Relaxed structures: Hf2Ti3N5

Biaxial strain was applied to Hf2Ti3N5 in the (0001) plane. Positive strain is tensile. Indices refer to the conventional cell of the ordered crystal (R-3m). On the cubic axes of the simpler crystal in which Ti and Hf aren't told apart, (0001) is of the type {111}. The atoms and the rest of the lattice relaxed, so that the only stress is the imposed one.

Hf2Ti3N5 (R-3m), -1% biaxial strain in the (0001) plane, relaxed in PBE (VASP):
{"group": "R-3m", "cell": {"a": 3.078, "c": 37.875}, "sites": [["Hf", "6c", 0, 0, 0.4006], ["N", "3b", 0, 0, 0.5], ["N", "6c", 0, 0, 0.1023], ["N", "6c", 0, 0, 0.3008], ["Ti", "3a", 0, 0, 0], ["Ti", "6c", 0, 0, 0.1977]]}

Hf2Ti3N5 (R-3m), +1% biaxial strain in the (0001) plane, relaxed in PBE (VASP):
{"group": "R-3m", "cell": {"a": 3.14, "c": 37.313}, "sites": [["Hf", "6c", 0, 0, 0.4006], ["N", "3b", 0, 0, 0.5], ["N", "6c", 0, 0, 0.1019], ["N", "6c", 0, 0, 0.3005], ["Ti", "3a", 0, 0, 0], ["Ti", "6c", 0, 0, 0.1974]]}

Hf2Ti3N5 (R-3m), +2% biaxial strain in the (0001) plane, relaxed in PBE (VASP):
{"group": "R-3m", "cell": {"a": 3.171, "c": 37.035}, "sites": [["Hf", "6c", 0, 0, 0.4005], ["N", "3b", 0, 0, 0.5], ["N", "6c", 0, 0, 0.1017], ["N", "6c", 0, 0, 0.3003], ["Ti", "3a", 0, 0, 0], ["Ti", "6c", 0, 0, 0.1971]]}

Hf2Ti3N5 (R-3m), +2% biaxial strain in the (0001) plane, other dimensions held, relaxed in PBE (VASP):
{"group": "R-3m", "cell": {"a": 3.171, "c": 37.595}, "sites": [["Hf", "6c", 0, 0, 0.4005], ["N", "3b", 0, 0, 0.5], ["N", "6c", 0, 0, 0.1016], ["N", "6c", 0, 0, 0.3003], ["Ti", "3a", 0, 0, 0], ["Ti", "6c", 0, 0, 0.1972]]}
